Relaxed structures: K4PbO4

Hydrostatic pressure was applied to K4PbO4. The atoms and the lattice relaxed at each pressure.

K4PbO4 (P-1), relaxed in r2SCAN (VASP):
{"group": "P-1", "cell": {"a": 6.585, "b": 6.593, "c": 9.898, "alpha": 79.57, "beta": 71.57, "gamma": 67.56}, "sites": [["K", "2i", 0.0433, 0.272, 0.889], ["K", "2i", 0.2408, 0.2556, 0.4775], ["K", "2i", 0.4121, 0.754, 0.3248], ["K", "2i", 0.4863, 0.2272, 0.0623], ["O", "2i", 0.1583, 0.6324, 0.5761], ["O", "2i", 0.1691, 0.0218, 0.1389], ["O", "2i", 0.2982, 0.5251, 0.8825], ["O", "2i", 0.3585, 0.977, 0.6941], ["Pb", "2i", 0.153, 0.7824, 0.7449]]}

K4PbO4 (P-1), relaxed in PBEsol (Quantum ESPRESSO):
{"group": "P-1", "cell": {"a": 6.525, "b": 6.545, "c": 9.855, "alpha": 80.03, "beta": 71.38, "gamma": 67.75}, "sites": [["K", "2i", 0.0455, 0.2676, 0.8927], ["K", "2i", 0.2425, 0.2563, 0.4819], ["K", "2i", 0.4021, 0.762, 0.3216], ["K", "2i", 0.4836, 0.2304, 0.0636], ["O", "2i", 0.153, 0.641, 0.5722], ["O", "2i", 0.1685, 0.0229, 0.1358], ["O", "2i", 0.3006, 0.5228, 0.8801], ["O", "2i", 0.3618, 0.9766, 0.6952], ["Pb", "2i", 0.1547, 0.7814, 0.7438]]}

K4PbO4 (P-1), relaxed in PBE (CP2K):
{"group": "P-1", "cell": {"a": 6.704, "b": 6.726, "c": 10.138, "alpha": 80.92, "beta": 71.33, "gamma": 67.93}, "sites": [["K", "2i", 0.0495, 0.2624, 0.8963], ["K", "2i", 0.2436, 0.2572, 0.4866], ["K", "2i", 0.3921, 0.7728, 0.3192], ["K", "2i", 0.4814, 0.2346, 0.0645], ["O", "2i", 0.147, 0.6514, 0.5681], ["O", "2i", 0.1667, 0.0275, 0.1346], ["O", "2i", 0.3009, 0.5221, 0.8764], ["O", "2i", 0.3621, 0.9733, 0.6961], ["Pb", "2i", 0.1564, 0.7788, 0.7426]]}

K4PbO4 (P-1), at 0.5 GPa, relaxed in r2SCAN (VASP):
{"group": "P-1", "cell": {"a": 6.562, "b": 6.567, "c": 9.839, "alpha": 79.32, "beta": 71.58, "gamma": 67.54}, "sites": [["K", "2i", 0.0418, 0.2747, 0.8867], ["K", "2i", 0.2407, 0.2554, 0.4753], ["K", "2i", 0.4151, 0.7506, 0.3257], ["K", "2i", 0.4868, 0.2257, 0.0625], ["O", "2i", 0.1598, 0.6285, 0.5771], ["O", "2i", 0.1706, 0.0199, 0.1396], ["O", "2i", 0.298, 0.5252, 0.8839], ["O", "2i", 0.3581, 0.9784, 0.6934], ["Pb", "2i", 0.152, 0.7833, 0.7451]]}

K4PbO4 (P-1), at 0.5 GPa, relaxed in PBEsol (Quantum ESPRESSO):
{"group": "P-1", "cell": {"a": 6.501, "b": 6.52, "c": 9.81, "alpha": 79.75, "beta": 71.35, "gamma": 67.68}, "sites": [["K", "2i", 0.044, 0.27, 0.8909], ["K", "2i", 0.2424, 0.2563, 0.4806], ["K", "2i", 0.4041, 0.7591, 0.3223], ["K", "2i", 0.4835, 0.2293, 0.0641], ["O", "2i", 0.1537, 0.6384, 0.5731], ["O", "2i", 0.1697, 0.0207, 0.1358], ["O", "2i", 0.3007, 0.5224, 0.8813], ["O", "2i", 0.3621, 0.9779, 0.6947], ["Pb", "2i", 0.154, 0.7823, 0.7443]]}

K4PbO4 (P-1), at 0.5 GPa, relaxed in PBE (CP2K):
{"group": "P-1", "cell": {"a": 6.67, "b": 6.692, "c": 10.083, "alpha": 80.7, "beta": 71.33, "gamma": 67.88}, "sites": [["K", "2i", 0.0479, 0.2644, 0.8948], ["K", "2i", 0.2437, 0.2571, 0.4854], ["K", "2i", 0.3942, 0.7703, 0.3196], ["K", "2i", 0.4812, 0.2337, 0.0646], ["O", "2i", 0.1481, 0.6493, 0.5685], ["O", "2i", 0.1678, 0.0255, 0.1346], ["O", "2i", 0.3009, 0.5217, 0.8776], ["O", "2i", 0.3625, 0.9745, 0.6958], ["Pb", "2i", 0.1558, 0.7796, 0.7429]]}

K4PbO4 (P-1), at 1 GPa, relaxed in r2SCAN (VASP):
{"group": "P-1", "cell": {"a": 6.541, "b": 6.543, "c": 9.783, "alpha": 79.07, "beta": 71.56, "gamma": 67.52}, "sites": [["K", "2i", 0.0404, 0.2774, 0.8845], ["K", "2i", 0.2406, 0.2557, 0.4733], ["K", "2i", 0.4176, 0.7478, 0.3265], ["K", "2i", 0.4873, 0.2244, 0.0627], ["O", "2i", 0.1609, 0.6251, 0.578], ["O", "2i", 0.1719, 0.018, 0.1402], ["O", "2i", 0.2978, 0.5253, 0.8852], ["O", "2i", 0.3578, 0.9798, 0.6927], ["Pb", "2i", 0.1512, 0.7841, 0.7453]]}

K4PbO4 (P-1), at 1 GPa, relaxed in PBEsol (Quantum ESPRESSO):
{"group": "P-1", "cell": {"a": 6.481, "b": 6.497, "c": 9.742, "alpha": 79.38, "beta": 71.4, "gamma": 67.62}, "sites": [["K", "2i", 0.0422, 0.2736, 0.8876], ["K", "2i", 0.2415, 0.2559, 0.4773], ["K", "2i", 0.41, 0.7531, 0.3242], ["K", "2i", 0.4847, 0.2272, 0.0639], ["O", "2i", 0.157, 0.6315, 0.5751], ["O", "2i", 0.1718, 0.0181, 0.1374], ["O", "2i", 0.2998, 0.5231, 0.8836], ["O", "2i", 0.361, 0.9795, 0.6936], ["Pb", "2i", 0.1525, 0.7834, 0.7448]]}

K4PbO4 (P-1), at 1 GPa, relaxed in PBE (CP2K):
{"group": "P-1", "cell": {"a": 6.641, "b": 6.662, "c": 10.026, "alpha": 80.45, "beta": 71.34, "gamma": 67.82}, "sites": [["K", "2i", 0.0463, 0.2667, 0.8932], ["K", "2i", 0.2439, 0.2571, 0.4839], ["K", "2i", 0.3961, 0.768, 0.32], ["K", "2i", 0.4813, 0.2326, 0.0647], ["O", "2i", 0.1489, 0.6472, 0.5689], ["O", "2i", 0.1687, 0.024, 0.1345], ["O", "2i", 0.3014, 0.5212, 0.8787], ["O", "2i", 0.3627, 0.9759, 0.6954], ["Pb", "2i", 0.1554, 0.7803, 0.7432]]}

K4PbO4 (P-1), at 1.5 GPa, relaxed in r2SCAN (VASP):
{"group": "P-1", "cell": {"a": 6.519, "b": 6.521, "c": 9.725, "alpha": 71.57, "beta": 78.86, "gamma": 67.52}, "sites": [["K", "2i", 0.2231, 0.488, 0.0628], ["K", "2i", 0.2545, 0.5801, 0.6731], ["K", "2i", 0.2561, 0.2411, 0.471], ["K", "2i", 0.2798, 0.0389, 0.8826], ["O", "2i", 0.0166, 0.1732, 0.1407], ["O", "2i", 0.0184, 0.6429, 0.308], ["O", "2i", 0.3775, 0.8382, 0.4216], ["O", "2i", 0.4745, 0.7024, 0.1139], ["Pb", "2i", 0.2149, 0.8497, 0.2547]]}

K4PbO4 (P-1), at 1.5 GPa, relaxed in PBEsol (Quantum ESPRESSO):
{"group": "P-1", "cell": {"a": 6.459, "b": 6.474, "c": 9.688, "alpha": 79.1, "beta": 71.41, "gamma": 67.59}, "sites": [["K", "2i", 0.0407, 0.2762, 0.8856], ["K", "2i", 0.2417, 0.2562, 0.475], ["K", "2i", 0.4131, 0.7498, 0.3248], ["K", "2i", 0.4854, 0.2258, 0.0639], ["O", "2i", 0.1584, 0.628, 0.576], ["O", "2i", 0.1732, 0.0163, 0.138], ["O", "2i", 0.2995, 0.5234, 0.8848], ["O", "2i", 0.3605, 0.9813, 0.6929], ["Pb", "2i", 0.1515, 0.7845, 0.7448]]}

K4PbO4 (P-1), at 1.5 GPa, relaxed in PBE (CP2K):
{"group": "P-1", "cell": {"a": 6.613, "b": 6.636, "c": 9.974, "alpha": 80.15, "beta": 71.32, "gamma": 67.75}, "sites": [["K", "2i", 0.0446, 0.2691, 0.8913], ["K", "2i", 0.2439, 0.2572, 0.4822], ["K", "2i", 0.3987, 0.7648, 0.3207], ["K", "2i", 0.4815, 0.2314, 0.0647], ["O", "2i", 0.1499, 0.6441, 0.57], ["O", "2i", 0.1701, 0.0221, 0.1345], ["O", "2i", 0.3016, 0.5211, 0.8799], ["O", "2i", 0.3627, 0.9775, 0.6949], ["Pb", "2i", 0.1547, 0.7813, 0.7436]]}
